Computed properties of SrCaAl4O8 (Pm)

SrCaAl4O8 was built from CaAl2O4 (P21/m) by replacing 50% of the Ca by Sr in an ordered pattern.

Method
Structure relaxed by r2SCAN in our DFT code. Relaxed separately: the hybrid HSE06 (our DFT code) and PBEsol (our DFT code).

Computing times, on virtual CPUs of a shared AMD EPYC server
Method | k-points | One run
r2SCAN (our DFT code) | 5×7×4 | 71 s on 1 CPU
PBEsol (our DFT code) | 5×7×4 | 48 s on 1 CPU
MS1 (VASP) | 5×7×4 | not given
r2SCAN+rVV10 (our DFT code) | 5×7×4 | 33 s on 1 CPU
PBE0 (VASP) | 3×4×2 | not given
HSE06 (our DFT code) | 3×4×2 | 63 s on 1 CPU
One run is the wall time to compute the 14-atom cell from scratch, at fixed geometry with those k-points, plus any analysis of its bands, orbitals and charges, which differs between methods. Semilocal runs correct the energies, forces and stresses of PBE0 (VASP) and HSE06 (our DFT code) for a coarse k-mesh, and a single run's time leaves them out.

The HSE06 k-mesh is coarse, which can put its gap about 0.05 eV off.

Structure
The crystal is monoclinic (Pm). Its primitive cell in fractional coordinates:
a, b, c = 5.599, 3.796, 7.209 Å; α, β, γ = 90°, 101.27°, 90°
O 0.0403 0.75 0.7048
O 0.9517 0.25 0.2958
O 0.1431 0.75 0.0699
O 0.8572 0.25 0.927
O 0.5622 0.75 0.7017
O 0.4462 0.25 0.2991
O 0.6412 0.75 0.0688
O 0.3582 0.25 0.9291
Al 0.3474 0.75 0.875
Al 0.6535 0.25 0.1261
Al 0.8445 0.75 0.8905
Al 0.1549 0.25 0.1075
Sr 0.2305 0.75 0.4287
Ca 0.7693 0.25 0.5761

Properties
Property | Method and value
Band gap (eV) | r2SCAN gives 5.45, HSE06 gives 6.65, PBEsol gives 4.88
Formation energy (eV/atom) | r2SCAN gives −3.292, HSE06 gives −3.125, PBEsol gives −3.095
Volume per atom (Å³) | r2SCAN gives 10.73, HSE06 gives 10.70, PBEsol gives 10.71
Mean static permittivity | r2SCAN gives 10.1, PBEsol gives 10.7
Bulk modulus (GPa) | HSE06 gives 161, PBEsol gives 156
Harmonic-mean electron mass (m_e) | r2SCAN gives 1.298, PBEsol gives 0.443

In r2SCAN the valence edge is mainly O p.

Stability
At 0 K, r2SCAN finds no imaginary vibration at the zone centre. Its r2SCAN energy of mixing from CaAl2O4 and SrAl2O4 in the P21/m structure is +8 meV/atom.